Relaxed structures: CuAlCr4S8

In CuAlCr4S8, every Cu atom was replaced by Li, Ag or Au. Each began in the structure of CuAlCr4S8, and the atoms and the lattice relaxed within its symmetry.

AgAlCr4S8 (F-43m), spin-polarized, relaxed in PBE (VASP):
{"group": "F-43m", "cell": {"a": 10.114}, "sites": [["Ag", "4c", 0.25, 0.25, 0.25], ["Al", "4b", 0, 0, 0.5], ["Cr", "16e", 0.1215, 0.1215, 0.8785], ["S", "16e", 0.1103, 0.1103, 0.1103], ["S", "16e", 0.1327, 0.1327, 0.6327]]}
